Cs4VO4 (C2/c)

The starting structure is that of Rb4TiO4 (P-1), with Ti replaced by V, and Rb replaced by Cs.

VASP relaxed the atoms and the lattice in PBE+U, with PBE PAW potentials (O, V_pv, Cs_sv), a 520 eV cutoff, Gaussian smearing of 0.05 eV, U = 3.25 eV on V d and 4×4×3 k-points along the computed cell's own vectors. r2SCAN was run once at that geometry, with no U, from the same starting spins. The spins are collinear and spin–orbit coupling is left out, so no moment has an orbital part. An atom's moment is the part within a sphere round it, so the atoms' moments needn't add up to the cell's. In a test, such moments on V to Ni lay typically 0.2 to 0.4 μB from measured ordered moments. In a test, a search of spin orders like the one below ended with antiparallel spins for three in four known antiferromagnets, and with parallel ones for seven in eight ferromagnets.

Computing times, on virtual CPUs of a shared server
Method | k-points | Work | Runs | Total CPU time
PBE+U (VASP) | 4×4×3 | 1 cell of 18 atoms, relaxed | 19 | 22 h
r2SCAN (VASP) | 4×4×3 | 1 cell of 18 atoms, fixed geometry | 1 | 1.8 h
A total includes any relaxation, mostly from another method's geometry, and further runs for band edges, spin states, other properties or references, whose cells and meshes can differ.

The PBE+U formation energy is against the pure elements, each relaxed by the same method but with no U on V. It includes the fitted corrections of Wang et al. (2021) that the Materials Project uses: −0.687 eV for each O and −1.700 eV for each V. In a test on known compounds, such values lay typically 0.05 eV per atom from measured enthalpies, and over 0.18 in one case of ten. It doesn't show whether the crystal is stable against other compounds.

The crystal is monoclinic, C2/c (No. 15), with a = 7.362 Å, b = 13.349 Å, c = 9.919 Å, β = 107.1°. These and the sites are of the conventional cell, and the computed one has 18 atoms.

Element | Site | Position | Spin moment in PBE+U (μB) | Spin moment in r2SCAN (μB)
O | 8f | 0.0627, 0.2157, 0.6241 | −0.01 | 0.00
O | 8f | 0.2888, 0.4483, 0.1724 | −0.01 | −0.01
V | 4e | 0, 0.1294, 3/4 | 0.96 | 0.88
Cs | 8f | 0.1322, 0.3863, 0.4514 | 0.00 | 0.00
Cs | 8f | 0.2133, 0.1408, 0.1341 | 0.00 | 0.00

Property | Method and value
Net spin moment of the 18-atom cell | PBE+U gives 2.00 μB, r2SCAN gives 2.00 μB
Formation energy | PBE+U gives −1.948 eV/atom
Volume | PBE+U gives 25.88 Å³ per atom

In PBE+U the state given has parallel spins, and a gap at the computed k-points. Its spins started with sizes of 3 μB on V. The crystal was first relaxed from a start with parallel spins, and one other pattern of signs was then tried at that geometry. The first state is the one given. The other had antiparallel spins that cancel, and lay within 1 meV per atom of V of it, above or below. So small a difference leaves the true order open. The relaxation kept the symmetry of the atoms and their starting spins. Any distortions of under 0.02 Å were then averaged out. The crystal started in the space group P-1 and ended in C2/c.